Relaxed structures: Mn3GaC

In Mn3GaC, the spins of the Mn atoms were started parallel, alternating in sign from one plane of Mn to the next, or absent. The atoms, the lattice and the sizes of the moments relaxed in each state.

Mn3GaC (Pm-3m), spins ferromagnetic, relaxed in PBE (VASP):
{"group": "Pm-3m", "cell": {"a": 3.809}, "sites": [["C", "1b", 0.5, 0.5, 0.5], ["Ga", "1a", 0, 0, 0], ["Mn", "3c", 0, 0.5, 0.5]]}

Mn3GaC (started in Pm-3m), spins alternating (111) planes, relaxed in PBE (VASP):
{"group": "R-3m", "cell": {"a": 5.317, "c": 6.893}, "sites": [["C", "3b", 0, 0, 0.5], ["Ga", "3a", 0, 0, 0], ["Mn", "9e", 0, 0.5, 0]]}

Mn3GaC (Pm-3m), no spin, relaxed in PBE (VASP):
{"group": "Pm-3m", "cell": {"a": 3.781}, "sites": [["C", "1b", 0.5, 0.5, 0.5], ["Ga", "1a", 0, 0, 0], ["Mn", "3c", 0, 0.5, 0.5]]}
